Computed properties of SrAu2Sn (R-3m)

SrAu2Sn was built from SrAu2In (R-3m) by replacing In by Sn.

The geometry is from r2SCAN (our DFT code, 500 eV cutoff) under symmetry constraints. Values from the hybrid HSE06 (our DFT code) follow a separate relaxation.

Computing times, on virtual CPUs of a shared AMD EPYC server
Method | k-points | One run
r2SCAN (our DFT code) | 9×9×9 | 50 s on 1 CPU
SCAN (VASP) | 9×9×9 | not given
HSE06 (our DFT code) | 7×7×7 | 36 s on 4 CPUs
One run is the wall time to compute the 4-atom cell from scratch, at fixed geometry with those k-points, plus any analysis of its bands, orbitals and charges, which differs between methods.

The plasma energy is the unscreened one, from the bands' slopes on the Fermi surface, which was sampled on a fine grid of its own, and not on the k-mesh. It is not the plasmon's energy, which is shifted by transitions between bands. Among metals that have been measured, Drude fits to optical data mostly come within 10% of such values for simple and noble metals. They are up to about 40% lower for transition metals and their compounds, and lower still for strongly correlated ones. The mean over directions is a root mean square, and can be far from the value in any one direction: here the values in the basal plane and along c differ by a factor of up to 3.1. Spin-orbit coupling can matter with Au: in tests on metals with 5d elements, it lowered the plasma energy by 5% typically and 17% at most. The resistivity is only the part that phonons cause in a perfect, ordered crystal, by the Boltzmann equation with harmonic phonons and no thermal expansion. In tests, half of 74 compounds measured 1.1 to 2 times r2SCAN's value, or 1.2 to 2.1 times PBEsol's, in part from their defects. A quarter measured more, carbides often several times as much, and a few about a third less than was computed. Spin-orbit coupling is left out, and can matter with Au: in tests with Ta, W, Re, Ir and Pt, leaving it out put the resistivity 4 to 36% low. The mean over directions is the inverse of the mean conductivity, and is near a polycrystal's value. HSE06 tends to make a metal's bands too wide and its moments too large, so a GGA is often nearer to measurement.

Trigonal, R-3m (No. 166, hexagonal axes), with a = 4.726 Å, c = 15.909 Å
Sr 3a (0, 0, 0)
Sn 3b (0, 0, 1/2)
Au 6c (0, 0, 0.2133)

At 0 K, r2SCAN finds no imaginary vibration in a supercell of 108 atoms.

Property | r2SCAN | HSE06
Formation energy (eV/atom) | −0.589 | −0.548
Volume per atom (Å³) | 25.64 | 25.88
Resistivity from phonons at 300 K (mean over directions), in μΩ cm | 24.6 | n/a
Drude plasma energy (mean over directions), in eV | 5.58 | n/a

It has no band gap in r2SCAN. It has none in HSE06 either. GAM in the program VASP has no result, as it relaxes the parent to another structure.